Relaxed structures: SnSSe

One point defect at a time was put into SnSSe: Se-on-S antisite; Sn-on-Se antisite; Sn interstitial. The perfect cell has 24 atoms. Its lattice was held, and the atoms relaxed.

SnSSe (Imma), relaxed in PBE+D3(BJ) (CP2K):
{"group": "Imma", "cell": {"a": 7.458, "b": 7.678, "c": 10.569}, "sites": [["S", "8h", 0, 0.0105, 0.2527], ["Se", "8i", 0.24, 0.25, 0.9923], ["Sn", "4b", 0, 0, 0.5], ["Sn", "4c", 0.25, 0.25, 0.25]]}

A neutral Se-on-S antisite in SnSSe (Imma), 24-atom cell, relaxed in r2SCAN (VASP):
24
Lattice="0 7.4714 0 7.6904 0 0 0 0 -10.6252" pbc="T T T"
Sn 3.849 3.738 -10.62
S 2.044 5.604 -10.558
S 5.646 5.604 -10.558
Sn 3.849 7.469 -10.62
Se 7.668 0.035 -8.026
Se 7.668 3.701 -8.026
Sn 1.904 5.604 -7.975
Sn 5.759 5.604 -7.977
Se 3.837 0.035 -7.922
Se 3.837 3.701 -7.922
S 1.785 5.604 -5.384
S 5.875 5.604 -5.379
Se 1.924 1.868 -5.327
Sn 7.675 3.748 -5.317
Sn 7.675 7.459 -5.317
S 5.886 1.868 -5.238
Se 3.852 3.779 -2.685
Se 3.852 7.428 -2.685
Sn 1.929 1.868 -2.627
Sn 5.772 1.868 -2.644
Se 0 3.774 -2.607
Se 0 7.433 -2.607
S 2.045 1.868 -0.054
S 5.645 1.868 -0.055

A neutral Se-on-S antisite in SnSSe (Imma), 24-atom cell, relaxed in PBEsol (VASP):
24
Lattice="0 7.3953 0 7.6337 0 0 0 0 -10.5333" pbc="T T T"
Sn 3.82 3.7 -10.527
S 2.008 5.547 -10.482
S 5.624 5.547 -10.482
Sn 3.82 7.393 -10.527
Se 7.611 0.061 -7.975
Se 7.611 3.636 -7.975
Sn 1.89 5.547 -7.903
Sn 5.716 5.547 -7.906
Se 3.807 0.061 -7.832
Se 3.807 3.636 -7.832
Se 1.939 1.849 -5.303
Sn 7.62 3.709 -5.272
S 1.792 5.547 -5.319
S 5.813 5.547 -5.316
Sn 7.62 7.384 -5.272
S 5.823 1.849 -5.209
Se 3.822 3.768 -2.681
Se 3.822 7.325 -2.681
Sn 1.914 1.849 -2.607
Sn 5.727 1.849 -2.622
Se 0 3.762 -2.567
Se 0 7.331 -2.567
S 2.01 1.849 -0.038
S 5.623 1.849 -0.039

A neutral Se-on-S antisite in SnSSe (Imma), 24-atom cell, relaxed in PBE+D3(BJ) (CP2K):
24
Lattice="0 7.4584 0 7.678 0 0 0 0 -10.5693" pbc="T T T"
Sn 3.842 3.732 -10.565
Sn 3.842 7.456 -10.565
S 1.999 5.594 -10.541
S 5.678 5.594 -10.54
Se 7.657 0.071 -8.019
Se 7.657 3.658 -8.019
Sn 1.902 5.594 -7.932
Sn 5.752 5.594 -7.933
Se 3.832 0.069 -7.846
Se 3.832 3.66 -7.846
Se 1.962 1.865 -5.335
Sn 7.665 3.739 -5.288
S 1.824 5.594 -5.316
S 5.827 5.594 -5.313
Sn 7.665 7.449 -5.288
S 5.834 1.865 -5.249
Se 3.844 3.809 -2.706
Se 3.844 7.379 -2.706
Sn 1.922 1.865 -2.615
Sn 5.76 1.865 -2.631
Se 7.676 3.805 -2.557
Se 7.676 7.383 -2.557
S 2.001 1.865 -0.015
S 5.677 1.865 -0.018

A neutral Sn-on-Se antisite in SnSSe (Imma), 24-atom cell, relaxed in r2SCAN (VASP):
24
Lattice="0 7.4714 0 7.6904 0 0 0 0 -10.6252" pbc="T T T"
Sn 3.845 3.533 -10.583
Se 0 3.915 -8.059
Sn 1.975 5.815 -7.993
Sn 5.715 5.815 -7.993
Se 0 0.329 -7.94
Se 3.845 3.5 -7.918
Sn 3.845 1.046 -6.853
Sn 0 3.878 -5.398
S 1.788 1.883 -5.273
S 5.902 1.883 -5.273
Sn 0 7.372 -5.347
S 1.814 5.604 -5.217
S 5.877 5.604 -5.217
Se 3.845 7.382 -3.04
Sn 1.91 1.822 -2.651
Sn 5.78 1.822 -2.651
Se 3.845 3.674 -2.665
Se 0 7.394 -2.667
Se 0 3.702 -2.629
Sn 3.845 7.146 -0.49
S 2.108 1.582 -0.071
S 5.582 1.582 -0.071
S 2.073 5.422 -0.126
S 5.618 5.422 -0.126

A neutral Sn-on-Se antisite in SnSSe (Imma), 24-atom cell, relaxed in PBEsol (VASP):
24
Lattice="0 7.3953 0 7.6337 0 0 0 0 -10.5333" pbc="T T T"
Sn 3.817 3.493 -10.474
Se 0 3.851 -8.029
Se 0 0.321 -7.934
Sn 1.958 5.747 -7.941
Sn 5.676 5.747 -7.941
Se 3.817 3.502 -7.794
Sn 3.817 0.98 -6.815
Sn 0 3.831 -5.36
S 1.796 1.86 -5.254
S 5.838 1.86 -5.254
Sn 0 7.313 -5.3
S 1.835 5.552 -5.19
S 5.798 5.552 -5.19
Se 3.817 7.277 -3.035
Sn 1.895 1.802 -2.617
Sn 5.738 1.802 -2.617
Se 0 3.706 -2.602
Se 3.817 3.678 -2.646
Se 0 7.279 -2.611
Sn 3.817 7.097 -0.471
S 2.026 5.382 -0.11
S 5.607 5.382 -0.11
S 2.069 1.564 -0.019
S 5.565 1.564 -0.019

A neutral Sn-on-Se antisite in SnSSe (Imma), 24-atom cell, relaxed in PBE+D3(BJ) (CP2K):
24
Lattice="0 7.4584 0 7.678 0 0 0 0 -10.5693" pbc="T T T"
S 2.061 1.585 -10.542
S 5.617 1.585 -10.542
Sn 3.839 3.527 -10.506
Se 0 3.846 -8.08
Se 0 0.339 -7.978
Sn 1.946 5.789 -7.995
Sn 5.732 5.789 -7.995
Se 3.839 3.579 -7.802
Sn 3.839 1.008 -6.906
Sn 0 3.86 -5.382
S 1.812 1.869 -5.271
S 5.866 1.869 -5.271
Sn 0 7.368 -5.306
S 1.866 5.593 -5.203
S 5.812 5.593 -5.203
Se 3.839 7.329 -3.036
Se 3.839 3.711 -2.672
Sn 1.904 1.815 -2.612
Sn 5.774 1.815 -2.612
Se 0 3.747 -2.585
Se 0 7.327 -2.588
Sn 3.839 7.156 -0.455
S 2.008 5.43 -0.146
S 5.67 5.43 -0.146

A neutral Sn interstitial in SnSSe (Imma), 24-atom cell, relaxed in r2SCAN (VASP):
{"group": "P2/m", "cell": {"a": 7.471, "b": 7.69, "c": 10.625, "beta": 90.0}, "sites": [["S", "4o", 0.2466, 0.2602, 0.4946], ["S", "4o", 0.254, 0.2368, 0.0008], ["Se", "2m", 0.0088, 0, 0.7525], ["Se", "2m", 0.4926, 0, 0.7456], ["Se", "2n", 0.0051, 0.5, 0.7535], ["Se", "2n", 0.4857, 0.5, 0.7615], ["Sn", "1a", 0, 0, 0], ["Sn", "1c", 0, 0, 0.5], ["Sn", "1d", 0.5, 0, 0], ["Sn", "1f", 0, 0.5, 0.5], ["Sn", "1h", 0.5, 0.5, 0.5], ["Sn", "4o", 0.2591, 0.2563, 0.2408]]}

A neutral Sn interstitial in SnSSe (Imma), 24-atom cell, relaxed in PBEsol (VASP):
{"group": "P2/m", "cell": {"a": 7.395, "b": 7.634, "c": 10.533, "beta": 90.0}, "sites": [["S", "4o", 0.2494, 0.2569, 0.4958], ["S", "4o", 0.2527, 0.24, 0.9984], ["Se", "2m", 0.0147, 0, 0.7518], ["Se", "2m", 0.4893, 0, 0.7434], ["Se", "2n", 0.0085, 0.5, 0.7562], ["Se", "2n", 0.4806, 0.5, 0.7617], ["Sn", "1a", 0, 0, 0], ["Sn", "1c", 0, 0, 0.5], ["Sn", "1d", 0.5, 0, 0], ["Sn", "1f", 0, 0.5, 0.5], ["Sn", "1h", 0.5, 0.5, 0.5], ["Sn", "4o", 0.2586, 0.2559, 0.2406]]}

A neutral Sn interstitial in SnSSe (Imma), 24-atom cell, relaxed in PBE+D3(BJ) (CP2K):
{"group": "P2/m", "cell": {"a": 7.458, "b": 7.678, "c": 10.569, "beta": 90.0}, "sites": [["S", "4o", 0.2504, 0.2559, 0.4974], ["S", "4o", 0.2529, 0.2428, 0.9963], ["Se", "2m", 0.0157, 0, 0.7518], ["Se", "2m", 0.4881, 0, 0.7417], ["Se", "2n", 0.0097, 0.5, 0.7575], ["Se", "2n", 0.4785, 0.5, 0.7631], ["Sn", "1a", 0, 0, 0], ["Sn", "1c", 0, 0, 0.5], ["Sn", "1d", 0.5, 0, 0], ["Sn", "1f", 0, 0.5, 0.5], ["Sn", "1h", 0.5, 0.5, 0.5], ["Sn", "4o", 0.2593, 0.2563, 0.2403]]}
